Ti4LiAg (P4/mmm)

This crystal was built from Ti4AuAg (P4/mmm) by replacing Au by Li.

We optimised the atoms and lattice with plane-wave PBEsol, keeping the symmetry. For comparison we relaxed it with the machine-learned potential MACE-MPA-0.

Computing times, on virtual CPUs of a shared AMD EPYC server
Method | k-points | One run
PBEsol | 13×13×4 | 36 s on 1 CPU
r2SCAN | 13×13×4 | 42 s on 1 CPU
HSE06 | 11×11×3 | 38 s on 4 CPUs
HISS | 11×11×3 | 41 s on 4 CPUs
MACE-MPA-0 | n/a | under 1 s on 1 CPU
PBEsol+DMFT (w2dynamics) | 14×14×4 | not given
One run is the wall time to compute the 6-atom cell from scratch, at fixed geometry with those k-points, plus any analysis of its bands, orbitals and charges, which differs between methods. DMFT's k-points and times are for primitive cells, which can have fewer atoms, and one run covers its bands and all the iterations of its loop.

The plasma energy is the unscreened one, from the bands' slopes on the Fermi surface, which was sampled on a fine grid of its own, and not on the k-mesh. It is not the plasmon's energy, which is shifted by transitions between bands. Among metals that have been measured, Drude fits to optical data mostly come within 10% of such values for simple and noble metals. They are up to about 40% lower for transition metals and their compounds, and lower still for strongly correlated ones. The mean over directions is a root mean square. The resistivity is only the part that phonons cause in a perfect, ordered crystal, by the Boltzmann equation with harmonic phonons and no thermal expansion. In tests, half of 74 compounds measured 1.1 to 2 times r2SCAN's value, or 1.2 to 2.1 times PBEsol's, in part from their defects. A quarter measured more, carbides often several times as much, and a few about a third less than was computed. The mean over directions is the inverse of the mean conductivity, and is near a polycrystal's value.

The crystal is tetragonal (P4/mmm). Its primitive cell in fractional coordinates:
a, b, c = 2.808, 2.808, 13.19 Å; α, β, γ = 90°, 90°, 90°
Ti 0 0 0.3061
Ti 0 0 0.6939
Ti 0.5 0.5 0.1626
Ti 0.5 0.5 0.8374
Ag 0 0 0
Li 0.5 0.5 0.5

Property | Method and value
Formation energy (eV/atom) | PBEsol gives 0.034, MACE-MPA-0 gives 0.035
Volume per atom (Å³) | PBEsol gives 17.33, MACE-MPA-0 gives 17.75
Resistivity from phonons at 300 K (mean over directions), in μΩ cm | PBEsol gives 37.9
Drude plasma energy (mean over directions), in eV | PBEsol gives 2.99

It has no band gap in PBEsol, and the states at the Fermi level are mainly Ti d. It has none in HSE06 or HISS either. Dynamical mean-field theory (PBEsol+DMFT in w2dynamics; U = 3.7 eV and J = 0.57 eV on Ti d) describes the paramagnet at 600 K. Such results depend on U and J. The paramagnet is a Fermi liquid. It has a mass enhancement of 1.2 and no large unscreened d moment.

At 0 K, PBEsol finds no imaginary vibration in a supercell of 300 atoms. In PBEsol it is unstable against its elements.